Relaxed structures: Ba3ZrRu2O9

In Ba3ZrRu2O9, one Ru atom in 4 was replaced by Cr or Ag. All runs used one cell of 30 atoms, in which the atoms and the lattice relaxed.

Ba3ZrRu2O9 (P63/mmc), relaxed in r2SCAN+rVV10:
{"group": "P6_3/mmc", "cell": {"a": 5.774, "c": 14.253}, "sites": [["Ba", "2b", 0, 0, 0.25], ["Ba", "4f", "1/3", "2/3", 0.093], ["O", "6h", 0.0194, 0.5097, 0.75], ["O", "12k", 0.1704, 0.3409, 0.5835], ["Ru", "4f", "1/3", "2/3", 0.6635], ["Zr", "2a", 0, 0, 0]]}

Cr substituting for Ru in Ba3ZrRu2O9 (P63/mmc), 1 in 4, spin-polarized, relaxed in r2SCAN:
30
Lattice="5.8004 0 0 -2.9002 5.0233 0 0 0 14.2648" pbc="T T T"
Zr 0 0 0.018
O 1.479 0.854 1.163
O 4.322 0.854 1.163
O 2.9 3.316 1.163
Ba 0 3.349 1.34
Ru 2.9 1.674 2.323
Ba 0 0 3.601
O 2.9 0.113 3.585
O 1.548 2.455 3.585
O 4.253 2.455 3.585
Ru 2.9 1.674 4.805
O 1.486 0.858 5.937
O 4.315 0.858 5.937
Ba 0 3.349 5.888
O 2.9 3.308 5.937
Zr 0 0 7.187
O 0 1.717 8.331
O -1.414 4.165 8.331
O 1.414 4.165 8.331
Ba 2.9 1.674 8.489
Cr 0 3.349 9.407
Ba 0 0 10.672
O -1.321 2.586 10.696
O 1.321 2.586 10.696
O 0 4.874 10.696
Ru 0 3.349 11.926
Ba 2.9 1.674 12.911
O 0 1.717 13.046
O -1.413 4.165 13.046
O 1.413 4.165 13.046

Cr substituting for Ru in Ba3ZrRu2O9 (P63/mmc), 1 in 4, spin-polarized, relaxed in PBEsol (doubtful):
30
Lattice="5.7422 0 0 -2.8711 4.9729 0 0 0 14.1416" pbc="T T T"
Zr 0 0 0
O 1.471 0.849 1.176
O 4.272 0.849 1.176
O 2.871 3.275 1.176
Ba 0 3.315 1.328
Ru 2.871 1.658 2.311
O 2.871 0.089 3.544
O 1.513 2.442 3.544
O 4.229 2.442 3.544
Ba 0 0 3.562
Ru 2.871 1.658 4.776
Ba 0 3.315 5.808
O 1.469 0.848 5.905
O 4.273 0.848 5.905
O 2.871 3.276 5.905
Zr 0 0 7.112
O 0 1.721 8.277
O -1.38 4.112 8.277
O 1.38 4.112 8.277
Ba 2.871 1.658 8.415
Cr 0 3.315 9.346
Ba 0 0 10.586
O -1.318 2.554 10.562
O 1.318 2.554 10.562
O 0 4.837 10.562
Ru 0 3.315 11.809
Ba 2.871 1.658 12.785
O 0 1.695 12.942
O -1.403 4.125 12.942
O 1.403 4.125 12.942

Cr substituting for Ru in Ba3ZrRu2O9 (P63/mmc), 1 in 4, spin-polarized, relaxed in r2SCAN+rVV10:
30
Lattice="5.7773 0 0 -2.8887 5.0033 0 0 0 14.2107" pbc="T T T"
Zr 0 0 0.015
O 1.475 0.851 1.163
O 4.303 0.851 1.163
O 2.889 3.3 1.163
Ba 0 3.336 1.337
Ru 2.889 1.668 2.318
Ba 0 0 3.585
O 2.889 0.1 3.568
O 1.531 2.451 3.568
O 4.246 2.451 3.568
Ru 2.889 1.668 4.786
O 1.48 0.854 5.916
O 4.298 0.854 5.916
Ba 0 3.336 5.857
O 2.889 3.295 5.916
Zr 0 0 7.158
O 0 1.713 8.302
O -1.405 4.147 8.302
O 1.405 4.147 8.302
Ba 2.889 1.668 8.458
Cr 0 3.336 9.374
Ba 0 0 10.631
O -1.324 2.571 10.654
O 1.324 2.571 10.654
O 0 4.865 10.654
Ru 0 3.336 11.877
Ba 2.889 1.668 12.858
O 0 1.71 12.997
O -1.408 4.148 12.997
O 1.408 4.148 12.997

Ag substituting for Ru in Ba3ZrRu2O9 (P63/mmc), 1 in 4, relaxed in r2SCAN:
30
Lattice="5.823 0.0091 -0.0447 -2.9037 5.0566 0.0721 -0.1126 0.1447 14.6251" pbc="T T T"
Zr 5.779 0.063 0.01
O 1.484 0.876 1.243
O 4.323 0.907 1.262
O 2.887 3.362 1.251
Ba -0.028 3.413 1.396
Ru 2.89 1.719 2.374
O 2.9 0.178 3.636
O 1.517 2.477 3.579
O 4.221 2.518 3.612
Ba -0.035 0.053 3.659
Ru 2.863 1.762 4.865
O 2.791 3.417 5.876
O 1.45 0.95 5.978
O 4.279 1.013 6.028
Ba -0.03 3.436 5.976
Zr 2.886 5.097 7.296
O -1.498 3.908 8.136
O 1.463 4.231 8.401
Ba 2.871 1.736 8.597
O 0.226 1.417 8.655
Ag -0.086 3.455 9.596
Ba 5.678 0.181 10.949
O -1.458 2.805 11.255
O 1.172 2.844 11.316
O -0.162 5.163 11.332
Ru -0.166 3.606 12.409
Ba 2.758 1.896 13.347
O -1.61 4.397 13.537
O -0.171 1.931 13.552
O 1.236 4.421 13.577

Ag substituting for Ru in Ba3ZrRu2O9 (P63/mmc), 1 in 4, relaxed in PBEsol:
30
Lattice="5.7711 0.0097 -0.0484 -2.8771 5.0107 0.0808 -0.1213 0.164 14.5552" pbc="T T T"
Zr 5.727 0.062 0.009
O 1.476 0.864 1.238
O 2.863 3.323 1.234
O 4.284 0.894 1.26
Ba -0.026 3.383 1.396
Ru 2.865 1.702 2.359
Ba -0.033 0.069 3.645
O 2.873 0.176 3.632
O 1.494 2.468 3.557
O 4.19 2.509 3.59
Ru 2.837 1.767 4.848
O 2.767 3.428 5.829
Ba -0.029 3.427 5.948
O 1.435 0.974 5.971
O 4.24 1.034 6.011
Zr 2.856 5.061 7.268
O -1.487 3.837 8.075
O 1.431 4.159 8.33
Ba 2.837 1.728 8.583
O 0.226 1.375 8.667
Ag -0.096 3.427 9.551
Ba 5.619 0.193 10.912
O 2.707 0.135 11.182
O -1.465 2.795 11.2
O 1.166 2.833 11.265
Ru -0.175 3.597 12.357
Ba 2.723 1.899 13.266
O -0.182 1.949 13.497
O -1.605 4.387 13.472
O 1.208 4.41 13.515

Ag substituting for Ru in Ba3ZrRu2O9 (P63/mmc), 1 in 4, relaxed in r2SCAN+rVV10:
30
Lattice="5.7997 0.0099 -0.0494 -2.8913 5.032 0.0688 -0.1244 0.1284 14.5566" pbc="T T T"
Zr 5.753 0.06 0.001
O 1.477 0.874 1.228
O 4.304 0.904 1.248
O 2.876 3.348 1.24
Ba -0.029 3.395 1.394
Ru 2.877 1.71 2.36
Ba -0.038 0.048 3.64
O 2.885 0.163 3.614
O 1.5 2.471 3.561
O 4.211 2.509 3.598
Ru 2.846 1.748 4.843
O 1.432 0.938 5.944
Ba -0.033 3.413 5.936
O 2.771 3.398 5.856
O 4.252 0.998 6.008
Zr -2.928 5.061 7.304
O -1.478 3.891 8.096
O 1.472 4.22 8.402
O 0.234 1.422 8.612
Ba 2.862 1.724 8.598
Ag -0.09 3.428 9.548
Ba 5.641 0.162 10.885
O -1.477 2.767 11.177
O 1.16 2.807 11.241
O -0.176 5.125 11.254
Ru -0.182 3.567 12.338
Ba 2.731 1.868 13.274
O -0.187 1.902 13.472
O -1.618 4.354 13.46
O 1.213 4.378 13.501

Ag substituting for Ru in Ba3ZrRu2O9 (P63/mmc), 1 in 4, relaxed in HSE06:
30
Lattice="5.8167 0.0024 -0.0253 -2.9055 5.053 0.1497 -0.0647 0.3976 14.5533" pbc="T T T"
Zr -0.032 0.145 0.107
O 1.458 1.063 1.205
O 4.328 1.083 1.214
O 2.882 3.531 1.416
Ba -0.026 3.513 1.484
Ru 2.887 1.805 2.44
Ba 5.789 0.111 3.637
O 2.894 0.24 3.623
O 1.451 2.38 3.653
O 4.309 2.404 3.663
Ru 2.879 1.759 4.86
O 2.846 3.362 5.944
O 1.445 0.952 6.028
O 4.318 0.993 6.045
Ba -0.024 3.426 5.978
Zr 2.886 5.084 7.345
O -1.433 3.91 8.234
O 1.378 4.054 8.319
Ba 2.855 1.75 8.436
O 0.119 1.319 8.654
Ag -0.049 3.553 9.607
Ba -0.089 0.415 11.046
O -1.364 3.183 11.104
O 1.219 3.219 11.15
O 2.803 0.466 11.351
Ru -0.098 3.971 12.412
O -0.105 2.303 13.376
Ba 2.809 2.26 13.383
O -1.558 4.713 13.596
O 1.313 4.725 13.625
